Relaxed structures: SrMn2Ge2

In SrMn2Ge2, one Ge atom in 10 was replaced by Al or In. All runs used one cell of 25 atoms, in which the atoms and the lattice relaxed.

SrMn2Ge2 (I4/mmm), spin-polarized, relaxed in r2SCAN:
{"group": "I4/mmm", "cell": {"a": 4.336, "c": 11.12}, "sites": [["Ge", "4e", 0, 0, 0.375], ["Mn", "4d", 0, 0.5, 0.25], ["Sr", "2a", 0, 0, 0]]}

SrMn2Ge2 (I4/mmm), spin-polarized, relaxed in PBEsol (doubtful: it relaxed to a cell whose proportions differ from the given one's by over 8%):
{"group": "I4/mmm", "cell": {"a": 4.015, "c": 11.204}, "sites": [["Ge", "4e", 0, 0, 0.368], ["Mn", "4d", 0, 0.5, 0.25], ["Sr", "2a", 0, 0, 0]]}

Al substituting for Ge in SrMn2Ge2 (I4/mmm), 1 in 10, spin-polarized, relaxed in r2SCAN:
{"group": "I4", "cell": {"a": 9.698, "c": 11.176}, "sites": [["Al", "2a", 0, 0, 0.984], ["Ge", "2a", 0, 0, 0.2223], ["Ge", "8c", 0.1002, 0.3001, 0.7267], ["Ge", "8c", 0.1016, 0.3002, 0.4722], ["Mn", "4b", 0, 0.5, 0.3497], ["Mn", "8c", 0.0987, 0.8033, 0.8499], ["Mn", "8c", 0.0993, 0.8, 0.3489], ["Sr", "2a", 0, 0, 0.6013], ["Sr", "8c", 0.1014, 0.3041, 0.1004]]}

Al substituting for Ge in SrMn2Ge2 (I4/mmm), 1 in 10, spin-polarized, relaxed in PBEsol (doubtful: it relaxed to a cell whose proportions differ from the given one's by over 8%):
{"group": "I4", "cell": {"a": 9.005, "c": 11.235}, "sites": [["Al", "2a", 0, 0, 0.9767], ["Ge", "2a", 0, 0, 0.2226], ["Ge", "8c", 0.1025, 0.2995, 0.4657], ["Ge", "8c", 0.1028, 0.301, 0.7346], ["Mn", "4b", 0, 0.5, 0.3504], ["Mn", "8c", 0.0965, 0.8039, 0.3489], ["Mn", "8c", 0.0983, 0.8014, 0.8499], ["Sr", "2a", 0, 0, 0.6017], ["Sr", "8c", 0.1017, 0.3054, 0.1006]]}

In substituting for Ge in SrMn2Ge2 (I4/mmm), 1 in 10, spin-polarized, relaxed in r2SCAN:
{"group": "I4", "cell": {"a": 9.752, "c": 11.236}, "sites": [["Ge", "2a", 0, 0, 0.2296], ["Ge", "8c", 0.0993, 0.2996, 0.474], ["Ge", "8c", 0.1009, 0.3008, 0.7262], ["In", "2a", 0, 0, 0.981], ["Mn", "4b", 0, 0.5, 0.3501], ["Mn", "8c", 0.0999, 0.8, 0.3505], ["Mn", "8c", 0.1034, 0.7931, 0.8458], ["Sr", "2a", 0, 0, 0.6014], ["Sr", "8c", 0.1009, 0.3041, 0.1005]]}

In substituting for Ge in SrMn2Ge2 (I4/mmm), 1 in 10, spin-polarized, relaxed in PBEsol (doubtful: it relaxed to a cell whose proportions differ from the given one's by over 8%):
{"group": "I4", "cell": {"a": 9.044, "c": 11.317}, "sites": [["Ge", "2a", 0, 0, 0.2333], ["Ge", "8c", 0.0984, 0.299, 0.4673], ["Ge", "8c", 0.1019, 0.3027, 0.7326], ["In", "2a", 0, 0, 0.9779], ["Mn", "4b", 0, 0.5, 0.3502], ["Mn", "8c", 0.0998, 0.8008, 0.3503], ["Mn", "8c", 0.1042, 0.7911, 0.8452], ["Sr", "2a", 0, 0, 0.6022], ["Sr", "8c", 0.102, 0.3052, 0.1012]]}
